Orthorhombic Rb3NiSn4 from first principles

The starting structure is that of Rb3AuSn4 (Pmmn), with Au replaced by Ni.

Method
VASP relaxed the atoms and the lattice in PBE, with PBE PAW potentials (Ni_pv, Rb_sv, Sn_d), a 520 eV cutoff, Gaussian smearing of 0.1 eV and 4×2×4 k-points along the computed cell's own vectors. The spins are collinear and spin–orbit coupling is left out, so no moment has an orbital part. An atom's moment is the part within a sphere round it, so the atoms' moments needn't add up to the cell's.

Computing times, on virtual CPUs of a shared Intel Xeon server
Method | k-points | Work | Runs | Total CPU time
PBE (VASP) | 4×2×4 | 1 cell of 16 atoms, relaxed | 9 | 8.3 h
A total includes any relaxation, mostly from another method's geometry, and further runs for band edges, spin states, other properties or references, whose cells and meshes can differ.

The PBE formation energy is against the pure elements, each relaxed by the same method, and has no fitted corrections. In a test on known compounds, such values lay typically 0.05 eV per atom from measured enthalpies, and over 0.18 in one case of ten. It doesn't show whether the crystal is stable against other compounds.

Structure
The crystal is orthorhombic, Pmmn (No. 59, origin choice 1), with a = 7.398 Å, b = 13.767 Å, c = 6.155 Å. These and the sites are of the conventional cell, and the computed one has 16 atoms.

Element | Site | Position | Spin moment in PBE (μB)
Ni | 2b | 0, 1/2, 0.3166 | 0.00
Rb | 2a | 0, 0, 0.5347 | 0.00
Rb | 4e | 0, 0.2371, 0.1527 | 0.00
Sn | 4e | 0, 0.3858, 0.6464 | 0.00
Sn | 4f | 0.2912, 0, 0.0230 | 0.00

Results
Net spin moment of the 16-atom cell: PBE gives 0.00 μB
Formation energy: PBE gives −0.184 eV/atom
Volume: PBE gives 39.18 Å³ per atom

In PBE the state given has no atom with a moment of 0.1 μB or more, and no gap or one of under 0.1 eV. Its spins started with sizes of 1.5 μB on Ni. The crystal was first relaxed from a start with parallel spins, and one other pattern of signs was then tried at that geometry. That ended with much the same moments as the first. An order that wasn't tried may lie lower. The relaxation kept the symmetry of the atoms and their starting spins. Any distortions of under 0.02 Å were then averaged out.